Relaxed structures: Ag

In pure Ag, every Ag atom was replaced by Al or Pd. Each began in the structure of Ag, and the atoms and the lattice relaxed within its symmetry.

Ag (P63/mmc), relaxed in optB88-vdW (Quantum ESPRESSO):
{"group": "P6_3/mmc", "cell": {"a": 2.919, "c": 9.477}, "sites": [["Ag", "2a", 0, 0, 0], ["Ag", "2c", "1/3", "2/3", 0.25]]}

Al (P63/mmc), relaxed in optB88-vdW (Quantum ESPRESSO):
{"group": "P6_3/mmc", "cell": {"a": 2.846, "c": 9.785}, "sites": [["Al", "2a", 0, 0, 0], ["Al", "2c", "1/3", "2/3", 0.25]]}
